Relaxed structures: InGa4Al2N7

In InGa4Al2N7, every Ga atom was replaced by As or Sb. Each began in the structure of InGa4Al2N7, and the atoms and the lattice relaxed within its symmetry.

InGa4Al2N7 (R3m), relaxed in PBEsol (VASP):
{"group": "R3m", "cell": {"a": 3.2, "c": 55.247}, "sites": [["Al", "3a", 0, 0, 0.7174], ["Al", "3a", 0, 0, 0.8563], ["Ga", "3a", 0, 0, 0.1436], ["Ga", "3a", 0, 0, 0.2826], ["Ga", "3a", 0, 0, 0.43], ["Ga", "3a", 0, 0, 0.569], ["In", "3a", 0, 0, 0.0001], ["N", "3a", 0, 0, 0.1085], ["N", "3a", 0, 0, 0.2474], ["N", "3a", 0, 0, 0.3946], ["N", "3a", 0, 0, 0.5336], ["N", "3a", 0, 0, 0.6837], ["N", "3a", 0, 0, 0.8222], ["N", "3a", 0, 0, 0.9609]]}

InAs4Al2N7 (R3m), held on the lattice of InGa4Al2N7, relaxed in PBEsol (VASP):
{"group": "R3m", "cell": {"a": 3.2, "c": 55.247}, "sites": [["Al", "3a", 0, 0, 0.1421], ["Al", "3a", 0, 0, 0.2852], ["As", "3a", 0, 0, 0.4327], ["As", "3a", 0, 0, 0.5748], ["As", "3a", 0, 0, 0.7131], ["As", "3a", 0, 0, 0.8545], ["In", "3a", 0, 0, 0.9991], ["N", "3a", 0, 0, 0.0374], ["N", "3a", 0, 0, 0.177], ["N", "3a", 0, 0, 0.3181], ["N", "3a", 0, 0, 0.473], ["N", "3a", 0, 0, 0.6117], ["N", "3a", 0, 0, 0.7451], ["N", "3a", 0, 0, 0.8862]]}
